Relaxed structures from a DFT study of W on Pb's site in Pb2ZrTiO6 (R3m)

They can include metastable forms and reference structures, such as a clean host or a free molecule. Learned potentials proposed many of the starting structures, and made any amorphous part.

A periodic cell (O36Pb11Ti6WZr6, charge -4), relaxed in r2SCAN:
60
Lattice="5.7339 -6.621 -4.7477 -2.867 8.2762 -4.7477 5.7339 6.621 4.7477" pbc="T T T"
O 4.334 2.33 -7.592
Ti 2.916 1.69 -6.258
O 2.919 3.336 -5.431
O 1.515 5.74 -5.36
O 4.301 0.784 -5.268
O 7.24 5.728 -5.284
O 5.732 -1.746 -5.246
O 4.449 5.726 -5.138
Pb 5.847 3.301 -4.908
Pb 2.961 -1.532 -4.795
Zr 5.817 -0.002 -3.899
Zr 2.898 4.954 -3.876
Zr 8.63 4.98 -3.867
O 1.365 3.754 -3.104
O 4.413 3.767 -3.07
O 3.045 -3.243 -2.876
O 4.294 -0.898 -2.859
O 5.999 1.694 -2.918
O 7.113 4.096 -2.894
O 2.842 6.688 -2.886
O 4.301 8.978 -2.881
O 7.257 8.966 -2.885
O 1.586 9.074 -2.922
O 8.679 6.666 -2.804
O 7.158 -0.964 -2.633
Pb -0.098 6.932 -2.634
Pb 5.566 -3.258 -2.501
Pb 8.668 1.771 -2.454
Pb 5.796 6.849 -2.514
W 2.894 2.994 -1.817
Ti 0.162 3.327 -1.572
Ti 5.661 3.327 -1.584
Ti 2.856 8.318 -1.606
Ti 8.545 -1.691 -1.509
Ti 2.875 -1.614 -1.508
O 1.355 2.011 -0.718
O 4.437 2.074 -0.689
O 1.381 7.538 -0.666
O 4.367 7.477 -0.656
O 5.77 4.935 -0.574
O 7.2 7.437 -0.565
O 2.907 9.887 -0.553
O 4.351 12.348 -0.608
O 8.702 -0.052 -0.525
O 10.116 2.349 -0.538
O 7.216 2.474 -0.545
O 2.997 -0.239 -0.322
Pb 2.845 5.1 -0.302
Pb 5.638 0.012 -0.184
Pb 5.63 9.807 -0.123
Zr 2.877 1.772 0.74
Zr 8.57 1.698 0.786
Zr 5.742 6.575 0.847
O 5.527 8.305 1.784
O 7.296 5.694 1.872
O 4.414 10.687 1.861
O 2.948 3.312 2.029
O 4.396 5.642 2.046
Pb 5.62 3.46 2.305
Pb 5.608 6.716 4.555

A periodic cell (O36Pb11Ti6WZr6, charge -3, atomic moments summing to 0.9 μB), relaxed in r2SCAN:
60
Lattice="5.7339 -6.621 -4.7477 -2.867 8.2762 -4.7477 5.7339 6.621 4.7477" pbc="T T T"
O 4.277 2.369 -7.56
Ti 2.863 1.665 -6.241
O 2.791 3.304 -5.374
O 4.292 0.834 -5.263
O 1.518 5.824 -5.333
O 7.23 5.834 -5.28
O 5.638 -1.756 -5.227
O 4.426 5.655 -5.146
Pb 5.726 3.288 -4.894
Pb 3.034 -1.692 -4.811
Zr 5.753 -0.007 -3.875
Zr 2.851 4.936 -3.857
Zr 8.587 4.961 -3.874
O 4.336 3.752 -2.974
O 1.235 3.917 -3.018
O 3.076 -3.253 -2.886
O 4.224 -0.866 -2.851
O 6.017 1.717 -2.898
O 6.975 4.241 -2.872
O 2.919 6.707 -2.891
O 1.474 8.99 -2.942
O 7.215 8.957 -2.883
O 8.681 6.677 -2.831
O 4.165 9.135 -2.847
O 7.108 -1.017 -2.681
Pb -0.111 6.948 -2.604
Pb 5.571 -3.261 -2.472
Pb 8.811 1.552 -2.501
Pb 5.756 6.629 -2.477
W 2.751 3.016 -1.799
Ti 5.787 3.226 -1.587
Ti 0.039 3.299 -1.58
Ti 2.828 8.313 -1.58
Ti 8.533 -1.711 -1.501
Ti 2.838 -1.618 -1.505
O 4.382 2.223 -0.697
O 1.369 7.461 -0.653
O 1.237 2.122 -0.603
O 9.992 2.344 -0.582
O 5.505 4.939 -0.607
O 7.154 7.367 -0.586
O 4.305 7.56 -0.611
O 2.741 9.926 -0.574
O 4.352 12.275 -0.591
O 8.525 -0.043 -0.511
O 7.177 2.6 -0.508
O 2.854 -0.192 -0.376
Pb 2.848 5.166 -0.239
Pb 5.599 -0.04 -0.126
Pb 5.613 9.795 -0.13
Zr 2.822 1.776 0.738
Zr 8.555 1.629 0.826
Zr 5.764 6.531 0.855
O 5.569 8.298 1.79
O 7.211 5.596 1.888
O 4.276 10.597 1.877
O 2.98 3.327 2.025
O 4.277 5.789 2.061
Pb 5.625 3.366 2.315
Pb 5.654 6.642 4.638

A periodic cell (O36Pb11Ti6WZr6, charge -1, atomic moments summing to 0.9 μB), relaxed in r2SCAN:
60
Lattice="5.7339 -6.621 -4.7477 -2.867 8.2762 -4.7477 5.7339 6.621 4.7477" pbc="T T T"
O 4.264 2.496 -7.594
Ti 2.843 1.639 -6.219
O 5.548 -1.633 -5.352
O 4.346 0.899 -5.351
O 2.914 3.344 -5.332
O 4.401 5.73 -5.274
O 7.215 5.84 -5.333
O 1.485 5.945 -5.268
Pb 5.59 3.45 -4.902
Pb 3.098 8.079 -4.859
Zr 5.768 -0.04 -3.97
Zr 2.783 4.895 -3.87
Zr 8.551 4.99 -3.895
O 4.061 -0.812 -2.984
O 4.423 4.163 -2.928
O 8.72 6.736 -2.861
O 1.531 8.96 -2.914
O 7.31 9.078 -2.883
O 7.118 -0.91 -2.782
O 5.618 1.752 -2.833
O 1.272 4.104 -2.823
O 7.076 4.156 -2.792
O 2.994 6.597 -2.727
O 4.284 9.101 -2.707
Pb 5.973 -3.4 -2.551
Pb 8.829 1.686 -2.55
Pb 5.532 6.491 -2.491
Pb -0.075 6.709 -2.495
W 3.99 0.999 -1.88
Ti 2.93 -1.663 -1.605
Ti 8.668 -1.643 -1.562
Ti 0.071 3.282 -1.516
Ti 5.722 3.291 -1.534
Ti 2.855 8.298 -1.505
O 8.638 0.01 -0.573
O 2.739 0.068 -0.61
O 9.895 2.571 -0.574
O 4.113 2.686 -0.604
O 5.58 5.04 -0.569
O 1.434 7.396 -0.563
O 4.381 12.243 -0.564
O 7.031 2.51 -0.451
O 4.271 7.498 -0.47
O 7.201 7.461 -0.513
O 2.807 9.901 -0.518
O 1.227 2.534 -0.335
Pb 8.704 4.774 -0.239
Pb 3.028 5.052 -0.157
Pb 5.546 9.982 -0.11
Pb 0.059 0.08 -0.021
Zr 2.943 1.678 0.841
Zr 8.614 1.609 0.877
Zr 5.842 6.651 0.872
O 4.148 5.786 1.83
O 4.288 10.637 1.848
O 2.826 3.389 1.933
O 8.615 3.388 1.874
O 7.086 5.579 1.979
O 5.583 8.33 1.997
Pb 5.924 3.382 2.26

A periodic cell (O36Pb11Ti6WZr6, charge -1, atomic moments summing to 0.9 μB), relaxed in r2SCAN:
60
Lattice="5.7339 -6.621 -4.7477 -2.867 8.2762 -4.7477 5.7339 6.621 4.7477" pbc="T T T"
O 4.164 2.413 -7.647
Ti 2.89 1.653 -6.263
O 2.853 3.305 -5.404
O 4.266 5.794 -5.353
O 5.942 -1.698 -5.301
O 4.274 0.759 -5.35
O 1.336 5.635 -5.326
O 7.115 5.68 -5.311
Pb 5.94 3.222 -4.912
Pb 0.125 3.256 -4.87
Zr 2.871 5.03 -4.018
Zr 5.628 -0.047 -3.899
Zr 8.641 4.929 -3.894
O 1.513 3.824 -2.952
O 5.776 1.736 -2.93
O 7.149 4.03 -2.885
O 4.382 4.069 -2.947
O 8.485 6.697 -2.907
O 4.185 8.94 -2.898
O 4.231 -1.018 -2.835
O -1.223 4.214 -2.841
O 2.703 6.605 -2.795
O 1.441 9.014 -2.783
O 7.18 8.996 -2.84
O 7.199 -0.729 -2.727
Pb 5.724 -3.342 -2.547
Pb 8.349 1.518 -2.546
Pb 0.114 6.728 -2.51
Pb 5.873 6.668 -2.468
W 3.098 2.862 -1.939
Ti -0.104 3.3 -1.569
Ti 5.665 3.3 -1.578
Ti 8.606 -1.695 -1.544
Ti 2.847 -1.61 -1.505
Ti 2.897 8.288 -1.539
O 1.58 2.399 -0.763
O 7.205 2.327 -0.605
O 4.297 7.404 -0.588
O 7.135 7.445 -0.566
O 4.211 12.409 -0.62
O 8.722 -0.065 -0.546
O 4.439 2.146 -0.483
O 5.794 4.912 -0.526
O 1.39 7.531 -0.525
O 2.879 9.879 -0.527
O 2.892 -0.196 -0.365
O 10.158 2.517 -0.428
Pb 5.685 0.098 -0.158
Pb 2.83 5.191 -0.135
Pb 8.426 4.901 -0.045
Zr 2.864 1.638 0.848
Zr 8.565 1.617 0.828
Zr 5.725 6.665 0.901
O 8.472 3.341 1.849
O 2.735 3.415 1.814
O 7.223 5.688 1.882
O 5.549 8.378 1.884
O 4.315 5.645 1.96
Pb 5.78 3.458 2.235
Pb 5.657 6.561 4.673

A periodic cell (O36Pb11Ti6WZr6, charge +1, atomic moments summing to 0.9 μB), relaxed in r2SCAN:
60
Lattice="5.7339 -6.621 -4.7477 -2.867 8.2762 -4.7477 5.7339 6.621 4.7477" pbc="T T T"
O 4.113 2.56 -7.652
Ti 2.904 1.66 -6.273
O 4.381 0.906 -5.409
O 1.561 5.949 -5.364
O 2.742 3.347 -5.277
O 7.148 5.87 -5.304
O 4.356 5.8 -5.208
O 5.768 -1.784 -5.112
Pb 0.3 3.214 -4.86
Pb 5.863 3.451 -4.827
Zr 5.624 0.137 -3.893
Zr 8.735 4.95 -3.876
Zr 2.891 4.963 -3.829
O 3.104 -3.074 -2.953
O 0.503 1.596 -2.888
O 5.969 1.859 -2.865
O 7.078 4.307 -2.886
O 8.569 6.737 -2.872
O 2.82 6.804 -2.865
O 7.092 -0.814 -2.784
O 3.856 -0.041 -2.79
O 4.376 4.124 -2.759
O 1.269 4.272 -2.84
O 7.16 9.091 -2.818
O 4.115 9.28 -2.78
O 1.367 9.063 -2.712
Pb 5.959 6.52 -2.617
Pb 5.643 -3.359 -2.462
Pb 8.473 1.644 -2.472
Pb 0.172 6.815 -2.538
W 2.21 0.763 -2.076
Ti 2.775 -1.659 -1.527
Ti 8.538 -1.617 -1.476
Ti 5.622 3.285 -1.53
Ti 0.003 3.366 -1.504
Ti 2.898 8.353 -1.538
O 1.665 2.288 -0.809
O 7.341 2.689 -0.596
O 5.828 4.995 -0.571
O 7.197 7.445 -0.607
O 4.323 12.376 -0.562
O 8.537 0.051 -0.505
O 10.246 2.321 -0.537
O 1.446 7.35 -0.515
O 4.266 7.58 -0.508
O 2.684 9.966 -0.51
O 2.978 0.004 -0.351
O 4.513 2.459 -0.36
Pb 8.379 4.888 -0.287
Pb 5.61 -0.1 -0.147
Pb 2.626 5.127 -0.052
Pb 11.258 0.044 -0.041
Zr 5.581 6.586 0.719
Zr 8.539 1.713 0.878
Zr 2.846 1.75 0.9
O 7.165 5.699 1.805
O 2.843 3.495 1.901
O 4.138 5.863 1.888
O 4.355 10.546 1.99
Pb 5.574 3.302 2.27

A periodic cell (O36Pb11Ti6WZr6, charge +1, atomic moments summing to 0.9 μB), relaxed in r2SCAN:
60
Lattice="5.7339 -6.621 -4.7477 -2.867 8.2762 -4.7477 5.7339 6.621 4.7477" pbc="T T T"
O 4.206 2.34 -7.613
Ti 2.854 1.695 -6.238
O 4.219 0.655 -5.37
O 2.959 3.307 -5.365
O 6.001 -1.678 -5.31
O 1.31 5.621 -5.31
O 7.072 5.618 -5.313
O 4.259 5.882 -5.307
O 4.472 -4.062 -5.185
Pb 5.736 3.378 -4.939
Zr 2.839 5.146 -4.028
Zr 8.635 4.899 -3.891
Zr 5.619 0.083 -3.84
O 4.281 -1.108 -2.87
O 1.751 3.721 -2.887
O 7.14 3.839 -2.945
O 4.36 4.165 -2.932
O 8.459 6.654 -2.92
O 4.249 8.904 -2.906
O 5.027 1.776 -2.792
O -1.149 4.257 -2.838
O 7.211 9.034 -2.831
O 1.522 9.179 -2.76
O 7.187 -0.574 -2.721
O 2.622 6.655 -2.733
Pb 5.633 -3.268 -2.57
Pb 8.64 1.433 -2.579
Pb -0.087 6.645 -2.49
Pb 5.788 6.77 -2.488
W 3.235 2.733 -2.054
Ti -0.019 3.295 -1.553
Ti 5.833 3.366 -1.552
Ti 8.632 -1.689 -1.549
Ti 2.827 -1.575 -1.483
Ti 2.836 8.272 -1.493
O 1.723 2.357 -0.819
O 8.81 -0.05 -0.554
O 7.141 2.273 -0.646
O 4.259 7.403 -0.552
O 7.091 7.492 -0.573
O 3.093 9.941 -0.58
O 4.204 12.498 -0.568
O 5.829 4.919 -0.547
O 2.993 -0.141 -0.38
O 4.345 2.375 -0.43
O 1.362 7.703 -0.372
Pb 5.676 0.182 -0.153
Pb 2.8 5.103 -0.16
Pb 5.739 9.829 -0.185
Pb 2.816 14.784 -0.075
Pb 8.584 4.993 -0.013
Zr 8.586 1.614 0.818
Zr 2.835 1.635 0.932
Zr 5.774 6.641 0.898
O 2.632 3.468 1.82
O 8.433 3.319 1.865
O 4.265 5.701 1.927
O 7.286 5.747 1.89
O 5.547 8.396 1.869
Pb 5.857 3.318 2.256

A periodic cell (O36Pb11Ti6WZr6, charge +3, atomic moments summing to 0.9 μB), relaxed in r2SCAN:
60
Lattice="5.7339 -6.621 -4.7477 -2.867 8.2762 -4.7477 5.7339 6.621 4.7477" pbc="T T T"
O 4.18 2.538 -7.389
Ti 2.857 1.635 -6.197
O 4.23 0.695 -5.291
O 2.69 3.321 -5.253
O 4.236 5.807 -5.341
O 7.064 5.691 -5.185
O 1.355 5.762 -5.191
O 5.832 -1.685 -5.137
Pb 5.893 3.384 -4.952
Pb 2.92 -1.434 -4.883
Pb 0.261 3.388 -4.816
Pb 2.912 8.184 -4.739
Zr 8.732 5.06 -3.915
Zr 5.636 0.16 -3.805
Zr 3.015 4.852 -3.772
O 3.419 1.879 -2.942
O 6.108 1.944 -2.946
O 2.821 6.711 -2.88
O 8.53 6.814 -2.902
O 7.359 -0.697 -2.843
O 1.637 -0.594 -2.759
O 0.304 1.732 -2.759
O -1.283 4.15 -2.764
O 4.651 4.283 -2.759
O 1.523 9.148 -2.85
O 7.144 9.073 -2.803
O 4.367 -0.955 -2.714
O 1.372 4.254 -2.742
O 4.243 9.013 -2.735
Pb 5.798 6.896 -2.632
Pb 8.492 1.573 -2.521
O 7.387 4.307 -2.472
Pb 0.267 6.553 -2.532
Pb 5.628 -3.242 -2.428
W 2.114 1.221 -2.056
Ti 6.027 3.523 -1.649
Ti 2.931 -1.712 -1.495
Ti 8.555 -1.644 -1.508
Ti -0.104 3.43 -1.466
Ti 2.876 8.348 -1.46
O 2.883 0.136 -0.554
O 1.567 2.458 -0.588
O 7.129 7.349 -0.579
O 1.408 7.386 -0.602
O 4.282 12.501 -0.551
O 7.022 2.335 -0.472
O 10.079 2.502 -0.462
O 8.635 -0.07 -0.398
O 4.202 7.42 -0.418
O 2.697 9.864 -0.357
O 5.714 4.749 -0.207
Pb 11.118 0 -0.058
Pb 2.631 5.097 -0.14
Zr 5.629 6.575 0.775
Zr 8.504 1.774 0.89
Zr 2.717 1.611 1.046
O 2.955 3.461 1.839
O 8.538 3.474 1.964
O 4.392 5.758 2.148
Pb 5.577 3.482 2.21

A periodic cell (O36Pb11Ti6WZr6, charge +4), relaxed in r2SCAN:
60
Lattice="5.7339 -6.621 -4.7477 -2.867 8.2762 -4.7477 5.7339 6.621 4.7477" pbc="T T T"
O 4.313 2.479 -7.356
Ti 2.772 1.639 -6.234
O 4.29 0.699 -5.285
O 2.829 3.31 -5.263
O 4.313 5.757 -5.328
O 5.769 -1.689 -5.17
O 1.439 5.763 -5.195
O 7.169 5.795 -5.216
Pb 2.95 -1.399 -4.935
Pb 5.557 3.314 -4.904
Pb 0.078 3.376 -4.851
Pb 2.958 8.182 -4.766
Zr 8.667 5.034 -3.932
Zr 5.647 0.117 -3.764
Zr 2.898 4.852 -3.754
O 3.295 1.819 -2.964
O 6.012 1.889 -2.87
O 2.972 6.711 -2.872
O 8.687 6.767 -2.868
O 1.6 9.134 -2.905
O 7.331 -0.774 -2.841
O 0.345 1.675 -2.777
O 4.603 4.232 -2.796
O 7.235 9.043 -2.805
O 4.348 -0.982 -2.724
O 1.63 -0.577 -2.736
O 1.341 4.196 -2.721
Pb 5.576 6.827 -2.666
O 4.311 9.015 -2.746
Pb 8.545 1.57 -2.5
O 7.371 4.269 -2.504
Pb 5.695 -3.272 -2.406
Pb -0.013 6.666 -2.432
W 2.025 1.157 -2.035
Ti 6.027 3.476 -1.668
Ti 2.978 -1.8 -1.494
Ti 8.57 -1.656 -1.535
Ti -0.111 3.448 -1.498
Ti 2.846 8.336 -1.473
O 2.905 0.182 -0.61
O 1.621 2.411 -0.626
O 7.175 7.308 -0.568
O 1.44 7.393 -0.589
O 7.064 2.373 -0.454
O 10.102 2.434 -0.513
O 2.837 9.915 -0.48
O 4.381 12.439 -0.494
O 8.618 -0.075 -0.394
O 4.241 7.431 -0.444
O 5.63 4.701 -0.241
Pb 2.625 5.125 -0.168
Pb 11.098 -0.102 -0.081
Zr 5.601 6.49 0.715
Zr 8.546 1.753 0.865
Zr 2.772 1.619 1.055
O 3.004 3.452 1.842
O 4.436 10.659 1.927
O 8.574 3.436 1.989
O 4.325 5.843 2.107
Pb 5.607 3.333 2.24

A periodic cell (O36Pb11Ti6WZr6, charge +4), relaxed in HSE06:
60
Lattice="5.7339 -6.621 -4.7477 -2.867 8.2762 -4.7477 5.7339 6.621 4.7477" pbc="T T T"
O 4.22 2.322 -7.613
Ti 2.904 1.73 -6.239
O 5.751 -1.745 -5.269
O 4.243 0.727 -5.302
O 2.726 3.306 -5.348
O 4.293 5.87 -5.22
O 7.173 5.889 -5.231
O 1.35 5.945 -5.132
Pb 3.008 -1.384 -4.977
Pb 5.974 3.191 -4.783
Pb 8.533 8.132 -4.741
Zr 2.86 5.114 -4.025
Zr 8.708 4.945 -3.882
Zr 5.671 0.08 -3.774
O 4.268 -1.17 -2.852
O 7.19 -0.935 -2.852
O 2.853 1.211 -2.929
O 1.433 8.938 -2.947
O 7.199 8.876 -2.87
O 5.839 1.762 -2.775
O 1.549 3.81 -2.761
O 4.115 3.853 -2.751
O 7.038 4.129 -2.801
O 8.503 6.609 -2.787
O 4.189 8.94 -2.823
O 2.784 6.602 -2.712
Pb 5.805 -3.044 -2.633
Pb 8.827 1.497 -2.583
Pb 5.949 6.592 -2.471
O 5.762 11.35 -2.513
Pb 0.102 6.7 -2.403
W 2.871 2.635 -2.018
Ti 2.855 -2.013 -1.678
Ti -0.184 3.326 -1.474
Ti 5.959 3.339 -1.472
Ti 2.935 8.261 -1.513
Ti 8.638 -1.648 -1.445
O 8.58 0.023 -0.572
O 4.127 2.34 -0.608
O 1.572 2.368 -0.62
O 5.636 4.916 -0.53
O 7.084 7.438 -0.548
O 1.359 7.464 -0.494
O 2.724 9.915 -0.543
O 4.296 12.494 -0.461
O 10.061 2.496 -0.402
O 4.16 7.443 -0.401
O 7.071 2.502 -0.345
Pb 2.91 5.345 -0.068
Pb 5.914 9.672 -0.13
Pb 5.797 0.084 -0.047
Zr 8.618 1.554 0.858
Zr 5.879 6.57 0.964
Zr 2.826 1.769 1.079
O 7.223 5.451 1.932
O 4.192 5.759 1.906
O 5.564 8.288 1.956
O 4.396 10.681 1.993
O 2.885 3.369 2.086
Pb 5.701 3.391 2.288

A periodic cell (O36Pb11Ti6WZr6, charge +3, net moment 1 μB), relaxed in HSE06:
60
Lattice="5.7339 -6.621 -4.7477 -2.867 8.2762 -4.7477 5.7339 6.621 4.7477" pbc="T T T"
O 4.121 2.575 -7.701
Ti 2.959 1.614 -6.249
O 4.488 0.89 -5.525
O 2.802 3.276 -5.271
O 4.338 5.733 -5.287
O 7.131 5.783 -5.296
O 1.476 5.87 -5.323
O 5.775 -1.768 -5.17
Pb 0.333 3.159 -4.81
Pb 5.865 3.447 -4.829
Pb 2.979 8.188 -4.79
Pb 8.455 8.291 -4.712
Zr 5.755 0.207 -3.955
Zr 8.7 4.894 -3.86
Zr 2.957 4.904 -3.787
O 3.778 0.715 -3.018
O 3.019 -3.069 -2.924
O 0.527 1.604 -2.949
O 6.133 1.872 -2.9
O 1.309 4.239 -2.854
O 2.928 6.744 -2.88
O 8.673 6.699 -2.926
O 7.066 -0.867 -2.838
O 7.148 4.308 -2.758
O 1.425 8.99 -2.805
O 7.162 8.963 -2.836
O 4.144 9.23 -2.839
O 4.44 4.073 -2.74
Pb 5.979 6.61 -2.571
Pb 0.195 6.703 -2.556
Pb 8.543 1.628 -2.453
Pb 5.891 -3.392 -2.433
W 2.25 0.919 -2.18
Ti 8.611 -1.653 -1.458
Ti 5.672 3.241 -1.518
Ti -0.016 3.396 -1.488
Ti 2.953 8.27 -1.506
Ti 2.805 -1.963 -1.42
O 1.699 2.316 -0.853
O 2.746 -0.086 -0.584
O 7.389 2.606 -0.593
O 1.51 7.312 -0.551
O 7.296 7.32 -0.623
O 8.512 -0.037 -0.486
O 10.267 2.328 -0.499
O 4.35 7.507 -0.526
O 2.693 9.863 -0.523
O 4.39 12.127 -0.543
O 4.56 2.387 -0.394
Pb 8.36 4.842 -0.421
O 5.891 4.881 -0.427
Pb 2.666 5.008 -0.02
Zr 2.897 1.657 0.848
Zr 5.607 6.496 0.764
Zr 8.629 1.712 0.875
O 2.816 3.394 1.856
O 4.139 5.787 1.894
O 4.358 10.534 2.014
O 7.228 5.828 2.067
Pb 5.596 3.108 2.218

A periodic cell (O36Pb11Ti6WZr6, charge +2, net moment 2 μB), relaxed in HSE06:
60
Lattice="5.7339 -6.621 -4.7477 -2.867 8.2762 -4.7477 5.7339 6.621 4.7477" pbc="T T T"
O 4.224 2.37 -7.631
Ti 2.881 1.687 -6.258
O 2.656 3.33 -5.436
O 5.613 -1.648 -5.345
O 4.303 0.881 -5.282
O 7.215 5.902 -5.275
O 4.396 5.699 -5.206
O 1.399 5.886 -5.205
Pb 0.052 3.619 -5.111
Pb 2.872 -1.51 -4.916
Pb 5.844 3.185 -4.813
Pb 2.879 8.26 -4.731
Zr 5.722 -0.005 -3.857
Zr 8.619 4.936 -3.875
Zr 2.866 4.989 -3.921
O 4.232 -0.997 -2.895
O 7.247 -0.918 -2.86
O 5.967 1.707 -2.857
O 3.971 3.521 -2.888
O 6.925 4.196 -2.9
O 1.439 8.908 -2.947
O 7.181 8.894 -2.913
O 1.486 3.957 -2.754
O 2.977 6.628 -2.791
O 8.64 6.619 -2.824
O 4.184 9.076 -2.834
O 0.719 1.599 -2.65
Pb 5.531 -3.225 -2.513
Pb 8.491 1.433 -2.491
Pb 5.899 6.625 -2.493
Pb 0.03 6.79 -2.44
W 2.58 2.327 -2.036
Ti 2.806 -1.467 -1.596
Ti 5.759 3.286 -1.485
Ti -0.14 3.408 -1.51
Ti 2.964 8.263 -1.458
Ti 8.592 -1.722 -1.447
O 2.694 0.3 -0.942
O 4.178 2.435 -0.665
O 8.492 -0.016 -0.58
O 10.086 2.413 -0.555
O 5.581 4.929 -0.62
O 7.243 7.288 -0.608
O 1.455 7.434 -0.559
O 2.744 9.94 -0.589
O 7.081 2.549 -0.474
O 4.354 12.441 -0.547
O 1.468 2.686 -0.444
O 4.333 7.593 -0.426
Pb 2.988 5.084 0.013
Zr 8.589 1.64 0.852
Zr 2.851 1.698 0.924
Zr 5.848 6.724 0.895
O 7.226 5.46 1.763
O 4.408 10.559 1.836
O 3.045 3.415 1.932
O 4.28 5.911 1.91
O 8.764 3.23 2.066
Pb 5.73 3.394 2.281
Pb 5.677 6.582 4.676

A periodic cell (O36Pb11Ti6WZr6), relaxed in HSE06:
60
Lattice="5.7339 -6.621 -4.7477 -2.867 8.2762 -4.7477 5.7339 6.621 4.7477" pbc="T T T"
O 4.243 2.378 -7.615
Pb 2.721 4.754 -7.244
Ti 2.865 1.604 -6.222
O 4.315 0.885 -5.37
O 2.813 3.342 -5.378
O 7.315 5.957 -5.368
O 5.499 -1.669 -5.274
O 1.538 5.997 -5.284
O -1.268 5.89 -5.233
O 4.525 5.668 -5.081
Pb 5.668 3.263 -4.922
Zr 5.926 -0.131 -3.983
Zr 8.495 4.964 -3.889
Zr 2.808 4.837 -3.824
O 5.828 1.719 -3.018
O 1.479 8.85 -2.987
O 3.141 -3.105 -2.87
O 6.88 4.246 -2.947
O 8.555 6.723 -2.859
O 7.286 9.157 -2.912
O 4.2 -0.36 -2.846
O 4.067 3.495 -2.827
O 1.188 4.171 -2.842
O 4.237 9.087 -2.768
O 7.187 -0.975 -2.701
O 3.102 6.455 -2.652
Pb 8.879 1.584 -2.498
Pb 5.696 6.611 -2.477
Pb -0.045 6.7 -2.513
W 4.067 1.481 -2.049
Ti 5.76 3.199 -1.567
Ti 2.832 -1.656 -1.546
Ti 8.54 -1.719 -1.478
Ti 0.071 3.259 -1.464
Ti 2.907 8.3 -1.512
O 2.978 0.297 -0.809
O 9.972 2.507 -0.577
O 5.504 5.089 -0.644
O 1.443 7.401 -0.612
O 7.161 7.472 -0.552
O 2.707 9.971 -0.636
O 8.668 0.001 -0.515
O 7.167 2.582 -0.466
O 1.284 2.596 -0.361
O 4.16 2.667 -0.418
O 4.253 7.625 -0.436
Pb 8.712 4.833 -0.178
Pb 3.16 5.005 -0.237
Pb 5.761 -0.162 -0.125
Pb 11.322 -0.031 -0.043
Pb 5.616 9.871 0.027
Zr 8.527 1.641 0.855
Zr 2.82 1.663 0.888
Zr 5.855 6.606 0.886
O 4.22 5.773 1.815
O 4.195 10.611 1.827
O 7.217 5.577 1.879
O 5.649 8.358 1.942
O 3.022 3.308 2.071
Pb 5.542 3.379 2.242

A periodic cell (O36Pb11Ti6WZr6, charge -1, net moment 1 μB), relaxed in HSE06:
60
Lattice="5.7339 -6.621 -4.7477 -2.867 8.2762 -4.7477 5.7339 6.621 4.7477" pbc="T T T"
O 4.263 2.382 -7.623
Pb 2.726 4.765 -7.247
Ti 2.865 1.611 -6.227
O 4.329 0.878 -5.391
O 2.826 3.343 -5.384
O 7.326 5.964 -5.369
O 5.53 -1.659 -5.292
O 1.542 5.98 -5.293
O 4.554 5.655 -5.058
Pb 3.004 -1.703 -4.853
Pb 5.649 3.261 -4.893
Zr 5.907 -0.1 -3.96
Zr 8.507 4.966 -3.889
Zr 2.84 4.849 -3.82
O 5.866 1.739 -3.023
O 1.504 8.856 -3.004
O 3.136 -3.131 -2.875
O 4.135 -0.473 -2.93
O 6.888 4.268 -2.949
O 8.569 6.727 -2.869
O 7.304 9.155 -2.909
O 4.088 3.514 -2.842
O 1.213 4.168 -2.847
O 7.152 -0.969 -2.671
O 4.266 9.107 -2.732
O 3.136 6.42 -2.585
Pb 8.884 1.602 -2.483
Pb 5.701 6.584 -2.503
Pb -0.025 6.747 -2.506
W 4.066 1.403 -2.008
Ti 5.76 3.199 -1.561
Ti 2.838 -1.666 -1.533
Ti 8.554 -1.727 -1.489
Ti 0.081 3.27 -1.461
Ti 2.918 8.307 -1.497
O 2.901 0.216 -0.813
O 5.491 5.114 -0.659
O 9.996 2.512 -0.577
O 1.438 7.408 -0.625
O 2.703 9.974 -0.627
O 8.693 0.003 -0.522
O 7.157 2.563 -0.452
O 7.178 7.468 -0.544
O 4.457 12.46 -0.491
O 4.148 2.742 -0.404
O 4.255 7.659 -0.403
O 1.289 2.604 -0.347
Pb 3.145 4.977 -0.274
Pb 5.791 -0.107 -0.188
Pb 11.347 -0.014 -0.045
Pb 5.635 9.88 0.031
Zr 8.538 1.645 0.849
Zr 2.849 1.669 0.865
Zr 5.831 6.599 0.877
O 4.204 5.769 1.82
O 4.21 10.599 1.82
O 7.164 5.533 1.875
O 5.658 8.344 1.951
O 2.994 3.301 2.086
Pb 5.565 3.386 2.24

A periodic cell (O36Pb11Ti6WZr6, charge -2, net moment 2 μB), relaxed in HSE06:
60
Lattice="5.7339 -6.621 -4.7477 -2.867 8.2762 -4.7477 5.7339 6.621 4.7477" pbc="T T T"
O 4.239 2.535 -7.599
Ti 2.826 1.648 -6.206
O 4.319 0.891 -5.376
O 5.568 -1.624 -5.35
O 2.896 3.33 -5.317
O 4.406 5.724 -5.317
O 7.204 5.83 -5.347
O 1.454 5.915 -5.264
Pb 5.609 3.38 -4.853
Zr 5.787 -0.026 -3.947
Zr 2.78 4.926 -3.86
Zr 8.54 4.996 -3.887
O 4.081 -0.802 -2.97
O 5.616 1.811 -2.94
O 4.415 4.184 -2.943
O 8.698 6.751 -2.889
O 1.525 8.959 -2.908
O 7.292 9.087 -2.876
O 7.148 -0.884 -2.803
O 1.271 4.101 -2.838
O 7.063 4.153 -2.82
O 2.966 6.573 -2.678
O 4.282 9.154 -2.663
Pb 6.035 -3.433 -2.522
Pb 8.854 1.676 -2.503
Pb 5.497 6.449 -2.468
Pb -0.061 6.708 -2.44
W 4.039 0.95 -1.839
Ti 2.951 -1.599 -1.572
Ti 5.724 3.231 -1.561
Ti 8.674 -1.657 -1.541
Ti 0.076 3.295 -1.507
Ti 2.863 8.308 -1.478
O 2.617 0.035 -0.57
O 8.687 0.003 -0.604
O 9.903 2.579 -0.578
O 4.128 2.672 -0.612
O 5.572 5.022 -0.588
O 1.411 7.435 -0.562
O 4.357 12.254 -0.584
O 7.038 2.488 -0.496
O 4.262 7.511 -0.475
O 7.201 7.463 -0.519
O 2.786 9.894 -0.508
O 1.23 2.561 -0.379
Pb 8.694 4.779 -0.164
Pb 5.946 -0.165 -0.133
Pb 3.042 4.988 -0.112
Pb 5.562 10.027 -0.087
Pb 0.071 0.067 -0.002
Zr 2.957 1.638 0.815
Zr 8.607 1.598 0.896
Zr 5.825 6.65 0.866
O 8.613 3.401 1.83
O 4.177 5.759 1.818
O 4.292 10.657 1.82
O 2.823 3.4 1.876
O 7.112 5.584 1.917
O 5.582 8.331 1.985
Pb 5.965 3.396 2.275
